Relaxed structures: La2TiBiO6

One point defect at a time was put into La2TiBiO6: La vacancy (site 2 of 2); H interstitial. The perfect cell has 30 atoms. Its lattice was held, and the atoms relaxed.

La2TiBiO6 (R3), spin-polarized, relaxed in PBE (Quantum ESPRESSO):
{"group": "R3", "cell": {"a": 5.967, "c": 16.012}, "sites": [["Bi", "3a", 0, 0, 0.0373], ["La", "3a", 0, 0, 0.2712], ["La", "3a", 0, 0, 0.7939], ["O", "9b", 0.0206, 0.279, 0.3882], ["O", "9b", 0.0504, 0.6676, 0.1992], ["Ti", "3a", 0, 0, 0.4814]]}

A neutral La vacancy (site 2 of 2) in La2TiBiO6 (R3), 30-atom cell, relaxed in PBE (Quantum ESPRESSO):
29
Lattice="-5.9669 0 0 -2.9835 5.1675 0 0 0 -16.0121" pbc="T T T"
La -2.983 1.723 -15.032
O -5.137 1.964 -13.734
O -7.664 3.467 -13.734
O -5.099 4.904 -13.734
Ti -5.967 3.445 -12.946
La 0 0 -12.534
O -6.813 2.052 -11.411
O -4.338 3.408 -11.411
O -6.75 4.874 -11.411
Bi -2.983 1.723 -10.701
La -5.967 3.445 -9.486
O -1.663 0.305 -8.812
O -4.871 1.288 -8.812
O -2.416 3.574 -8.812
Ti 0 0 -7.938
La -2.983 1.723 -7.138
O -6.621 1.719 -6.663
O -4.145 3.741 -6.663
O -7.135 4.875 -6.663
Bi -5.967 3.445 -5.482
O -2.319 0.125 -3.021
O -4.699 1.946 -3.021
O -1.932 3.096 -3.021
Ti -2.983 1.723 -2.307
Bi 0 0 -2.035
La -5.967 3.445 -1.499
O -3.984 0.38 -0.808
O -1.321 1.527 -0.808
O -3.646 3.26 -0.808

A neutral H interstitial in La2TiBiO6 (R3), 30-atom cell, relaxed in PBE (Quantum ESPRESSO):
31
Lattice="-5.9669 0 0 -2.9835 5.1675 0 0 0 -16.0121" pbc="T T T"
La -2.983 1.723 -14.839
O -5.296 1.898 -14.007
O -7.642 3.637 -14.007
O -4.963 4.8 -14.007
Ti -5.967 3.445 -13.123
La 0 0 -12.504
O -6.624 2.043 -11.609
O -4.424 3.577 -11.609
O -6.853 4.716 -11.609
Bi -2.983 1.723 -11.355
La -5.967 3.445 -9.737
O -5.238 1.535 -8.381
O -7.986 3.769 -8.381
O -4.677 5.031 -8.381
Ti 0 0 -7.555
La -2.983 1.723 -7.444
Bi -5.967 3.445 -6.211
O -4.359 0.163 -6.111
O -0.945 1.311 -6.111
O -3.646 3.693 -6.111
H -5.967 3.445 -4.357
La 0 0 -4.267
O -2.1 0.271 -2.964
O -4.682 1.683 -2.964
O -2.168 3.213 -2.964
Ti -2.983 1.723 -2.226
La -5.967 3.445 -1.874
O -3.861 0.302 -0.702
O -1.315 1.673 -0.702
O -3.775 3.192 -0.702
Bi 0 0 -0.001
